Relaxed structures: TaWS3Se

In TaWS3Se, one Ta atom in 4 (next to 6 S) was replaced by Nb, In or Bi. All runs used one cell of 24 atoms, in which the atoms and the lattice relaxed.

TaWS3Se (P1), relaxed in r2SCAN+D3(BJ):
24
Lattice="-0.0002 6.561 0 1.1789 3.2805 -5.5684 -12.7096 1.6406 0.2001" pbc="T T T"
Se -6.718 6.561 -5.3
Se -6.718 9.842 -5.3
S -0.526 4.921 -4.937
S -0.526 8.201 -4.937
W -2.209 3.28 -4.335
W -2.209 6.561 -4.335
W -8.786 6.562 -3.84
W -8.786 9.842 -3.84
S -10.45 4.921 -3.221
S -10.45 8.202 -3.221
S -4.108 3.28 -2.838
S -4.109 6.561 -2.838
Se -7.345 4.921 -2.552
Se -7.346 8.202 -2.552
S -1.079 3.28 -2.198
S -1.079 6.561 -2.198
Ta -2.788 1.64 -1.59
Ta -2.789 4.921 -1.59
Ta -9.407 4.921 -0.997
Ta -9.407 8.202 -0.997
S -11.09 3.281 -0.399
S -11.09 6.561 -0.399
S -4.678 1.64 -0.002
S -4.678 4.921 -0.002

TaWS3Se (P1), relaxed in rVV10:
24
Lattice="-0.0005 6.6521 -0.0001 1.2001 3.3261 -5.6458 -12.8257 1.6641 0.2269" pbc="T T T"
Se -6.757 6.653 -5.354
Se -6.757 9.979 -5.354
S -0.508 4.99 -4.998
S -0.508 8.316 -4.998
W -2.219 3.326 -4.393
W -2.22 6.652 -4.393
W -8.864 6.653 -3.869
W -8.864 9.979 -3.869
S -10.557 4.99 -3.252
S -10.557 8.316 -3.252
S -4.148 3.326 -2.872
S -4.149 6.652 -2.872
Se -7.387 4.99 -2.564
Se -7.387 8.316 -2.564
S -1.075 3.326 -2.221
S -1.075 6.652 -2.221
Ta -2.81 1.663 -1.602
Ta -2.811 4.989 -1.602
Ta -9.495 4.99 -1.002
Ta -9.496 8.316 -1.002
S -11.202 3.327 -0.388
S -11.202 6.653 -0.388
S -4.732 1.663 0
S -4.732 4.989 0

TaWS3Se (P1), relaxed in HSE06+D3(BJ):
24
Lattice="-0.0008 6.466 -0.0001 1.1678 3.2329 -5.4847 -12.2446 1.6181 0.2708" pbc="T T T"
Se -6.366 6.467 -5.155
Se -6.366 9.7 -5.155
S -0.427 4.85 -4.836
S -0.427 8.083 -4.836
W -2.107 3.233 -4.251
W -2.107 6.466 -4.251
W -8.437 6.467 -3.741
W -8.437 9.7 -3.741
S -10.098 4.851 -3.121
S -10.098 8.084 -3.121
S -4.005 3.233 -2.785
S -4.005 6.466 -2.786
Se -7.006 4.851 -2.452
Se -7.006 8.084 -2.452
S -0.972 3.233 -2.143
S -0.972 6.466 -2.143
Ta -2.68 1.617 -1.552
Ta -2.681 4.85 -1.552
Ta -9.056 4.851 -0.909
Ta -9.056 8.084 -0.909
S -10.747 3.234 -0.347
S -10.747 6.467 -0.347
S -4.565 1.617 0.009
S -4.565 4.85 0.009

Nb substituting for Ta (next to 6 S) in TaWS3Se (P1), 1 in 4, relaxed in r2SCAN+D3(BJ):
24
Lattice="-0.0003 6.5651 0.0004 1.182 3.2822 -5.5722 -12.7067 1.6419 0.2079" pbc="T T T"
Se -6.712 6.565 -5.296
Se -6.711 9.848 -5.296
S -0.521 4.924 -4.931
S -0.529 8.206 -4.94
W -2.207 3.289 -4.334
W -2.207 6.558 -4.334
W -8.781 6.565 -3.836
W -8.781 9.848 -3.837
S -10.445 4.923 -3.216
S -10.445 8.207 -3.216
S -4.108 3.289 -2.844
S -4.109 6.559 -2.844
Se -7.342 4.924 -2.547
Se -7.341 8.207 -2.547
S -1.074 3.289 -2.202
S -1.075 6.559 -2.202
Nb -2.788 1.641 -1.589
Ta -2.786 4.924 -1.597
Ta -9.404 4.925 -0.989
Ta -9.403 8.206 -0.989
S -11.087 3.283 -0.393
S -11.088 6.566 -0.393
S -4.683 1.642 0.005
S -4.673 4.924 0

Nb substituting for Ta (next to 6 S) in TaWS3Se (P1), 1 in 4, relaxed in rVV10:
24
Lattice="-0.0004 6.6548 0.0001 1.1969 3.3273 -5.6496 -12.8054 1.6644 0.2238" pbc="T T T"
Se -6.746 6.656 -5.364
Se -6.746 9.983 -5.364
S -0.506 4.991 -4.994
S -0.513 8.318 -5.002
W -2.219 3.334 -4.39
W -2.219 6.647 -4.389
W -8.85 6.656 -3.874
W -8.85 9.983 -3.874
S -10.543 4.992 -3.258
S -10.542 8.319 -3.258
S -4.147 3.332 -2.876
S -4.147 6.649 -2.876
Se -7.372 4.992 -2.571
Se -7.371 8.32 -2.572
S -1.07 3.332 -2.226
S -1.07 6.649 -2.226
Nb -2.808 1.663 -1.601
Ta -2.806 4.991 -1.61
Ta -9.48 4.992 -1.009
Ta -9.48 8.319 -1.009
S -11.185 3.328 -0.39
S -11.185 6.656 -0.39
S -4.732 1.663 0.009
S -4.721 4.991 0.004

Nb substituting for Ta (next to 6 S) in TaWS3Se (P1), 1 in 4, relaxed in HSE06+D3(BJ):
24
Lattice="0.0053 6.4596 -0.0002 1.1573 3.2309 -5.4852 -12.2635 1.6046 0.2356" pbc="T T T"
Se -6.437 6.456 -5.175
Se -6.345 9.686 -5.179
S -0.437 4.817 -4.858
S -0.443 8.085 -4.859
W -2.111 6.446 -4.295
W -2.127 3.229 -4.232
W -8.443 9.688 -3.789
W -8.471 6.456 -3.699
S -10.121 4.814 -3.138
S -10.12 8.104 -3.14
S -4.049 3.228 -2.806
S -3.989 6.453 -2.799
Se -7.018 4.824 -2.473
Se -7.014 8.089 -2.474
S -0.942 3.224 -2.155
S -0.995 6.451 -2.171
Nb -2.686 1.652 -1.575
Ta -2.682 4.792 -1.582
Ta -9.069 4.903 -0.934
Ta -9.065 8.011 -0.939
S -10.72 3.227 -0.35
S -10.799 6.459 -0.368
S -4.569 1.59 -0.005
S -4.56 4.855 -0.003

In substituting for Ta (next to 6 S) in TaWS3Se (P1), 1 in 4, relaxed in r2SCAN+D3(BJ):
24
Lattice="0.0008 6.6046 0.0005 1.2017 3.302 -5.6869 -12.7224 1.6497 0.2529" pbc="T T T"
S -3.557 4.955 -5.569
Se -6.762 6.604 -5.386
Se -6.694 9.902 -5.383
S -0.536 8.256 -5.049
S -0.47 4.954 -4.907
W -2.189 3.368 -4.413
W -2.189 6.54 -4.412
W -8.769 9.905 -3.911
W -8.794 6.602 -3.844
S -10.435 4.928 -3.241
S -10.433 8.278 -3.239
S -4.122 6.548 -2.95
S -4.121 3.359 -2.95
Se -7.358 4.939 -2.575
Se -7.355 8.265 -2.576
S -1.017 3.361 -2.294
S -1.016 6.547 -2.294
Ta -2.765 4.954 -1.686
In -2.787 1.651 -1.556
Ta -9.42 5 -0.988
Ta -9.417 8.205 -0.987
S -11.122 6.604 -0.353
S -11.065 3.3 -0.347
S -4.643 4.954 0.02

In substituting for Ta (next to 6 S) in TaWS3Se (P1), 1 in 4, relaxed in rVV10:
24
Lattice="0.0002 6.699 0.0001 1.2213 3.3494 -5.7759 -12.7914 1.6743 0.2868" pbc="T T T"
S -3.586 5.024 -5.64
Se -6.742 6.701 -5.45
Se -6.73 10.046 -5.45
S -0.513 8.373 -5.122
S -0.445 5.024 -4.965
W -2.192 3.412 -4.472
W -2.193 6.636 -4.472
W -8.826 6.698 -3.91
W -8.818 10.049 -3.917
S -10.503 5.019 -3.273
S -10.5 8.378 -3.271
S -4.153 3.41 -2.991
S -4.153 6.637 -2.991
Se -7.365 5.023 -2.59
Se -7.361 8.374 -2.591
S -1.002 3.412 -2.325
S -1.002 6.636 -2.325
Ta -2.777 5.024 -1.7
In -2.801 1.674 -1.564
Ta -9.474 5.031 -0.993
Ta -9.468 8.367 -0.993
S -11.163 3.348 -0.334
S -11.166 6.7 -0.33
S -4.684 5.024 0.025

In substituting for Ta (next to 6 S) in TaWS3Se (P1), 1 in 4, relaxed in HSE06+D3(BJ):
24
Lattice="0.0004 6.5031 0.0006 1.1832 3.2511 -5.6043 -12.2691 1.6251 0.3042" pbc="T T T"
S -3.467 4.879 -5.479
Se -6.438 6.503 -5.258
Se -6.35 9.749 -5.259
S -0.449 8.129 -4.96
S -0.384 4.879 -4.811
W -2.098 3.31 -4.341
W -2.1 6.447 -4.34
W -8.426 9.753 -3.826
W -8.458 6.501 -3.74
S -10.094 4.843 -3.157
S -10.093 8.16 -3.154
S -4.025 3.302 -2.901
S -4.028 6.451 -2.902
Se -7.024 4.859 -2.49
Se -7.02 8.143 -2.49
S -0.921 3.306 -2.245
S -0.92 6.45 -2.245
Ta -2.665 4.879 -1.654
In -2.684 1.625 -1.518
Ta -9.079 4.935 -0.921
Ta -9.073 8.068 -0.921
S -10.721 3.249 -0.301
S -10.792 6.503 -0.313
S -4.537 4.878 0.025

Bi substituting for Ta (next to 6 S) in TaWS3Se (P1), 1 in 4, relaxed in r2SCAN+D3(BJ):
24
Lattice="0 6.686 -0.0002 1.2108 3.3431 -5.7251 -12.705 1.6714 0.2795" pbc="T T T"
S -3.548 5.015 -5.562
Se -6.725 6.688 -5.405
Se -6.722 10.027 -5.405
S -0.535 8.358 -5.067
S -0.468 5.015 -4.9
W -2.183 3.414 -4.419
W -2.183 6.615 -4.42
W -8.766 6.686 -3.878
W -8.763 10.028 -3.878
S -10.409 5.013 -3.242
S -10.408 8.359 -3.241
S -4.128 3.485 -2.993
S -4.128 6.545 -2.992
Se -7.351 5.015 -2.575
Se -7.346 8.356 -2.576
S -0.977 3.492 -2.331
S -0.978 6.538 -2.331
Ta -2.762 5.015 -1.678
Bi -2.76 1.672 -1.616
Ta -9.408 5.015 -0.979
Ta -9.403 8.356 -0.979
S -11.068 3.341 -0.328
S -11.063 6.687 -0.321
S -4.637 5.015 0.043

Bi substituting for Ta (next to 6 S) in TaWS3Se (P1), 1 in 4, relaxed in rVV10:
24
Lattice="0.0001 6.7875 0 1.2305 3.3937 -5.81 -12.781 1.6967 0.3113" pbc="T T T"
S -3.579 5.09 -5.627
Se -6.735 6.791 -5.468
Se -6.731 10.178 -5.468
S -0.514 8.484 -5.136
S -0.445 5.09 -4.951
W -2.189 3.462 -4.476
W -2.189 6.719 -4.476
W -8.812 6.789 -3.914
W -8.807 10.18 -3.914
S -10.479 5.089 -3.274
S -10.477 8.487 -3.272
S -4.164 3.541 -3.031
S -4.163 6.639 -3.031
Se -7.365 5.092 -2.591
Se -7.357 8.483 -2.592
S -0.961 3.55 -2.358
S -0.961 6.631 -2.358
Ta -2.776 5.09 -1.693
Bi -2.772 1.697 -1.626
Ta -9.467 5.091 -0.982
Ta -9.46 8.484 -0.982
S -11.148 3.392 -0.314
S -11.141 6.789 -0.307
S -4.68 5.09 0.048

Bi substituting for Ta (next to 6 S) in TaWS3Se (P1), 1 in 4, relaxed in HSE06+D3(BJ):
24
Lattice="0.0021 6.5778 0.0007 1.1904 3.2887 -5.6388 -12.2461 1.6405 0.3249" pbc="T T T"
S -3.451 4.936 -5.487
Se -6.425 6.575 -5.274
Se -6.346 9.858 -5.276
S -0.45 8.223 -4.976
S -0.38 4.935 -4.822
W -2.092 3.358 -4.352
W -2.092 6.51 -4.351
W -8.407 9.862 -3.817
W -8.437 6.573 -3.739
S -10.066 4.9 -3.155
S -10.063 8.247 -3.153
S -4.027 3.426 -2.943
S -4.028 6.443 -2.943
Se -7.015 4.913 -2.487
Se -7.005 8.232 -2.489
S -0.881 3.437 -2.287
S -0.88 6.43 -2.286
Bi -2.649 1.644 -1.592
Ta -2.664 4.934 -1.642
Ta -9.063 4.982 -0.91
Ta -9.054 8.164 -0.912
S -10.698 3.283 -0.277
S -10.755 6.576 -0.281
S -4.528 4.934 0.05
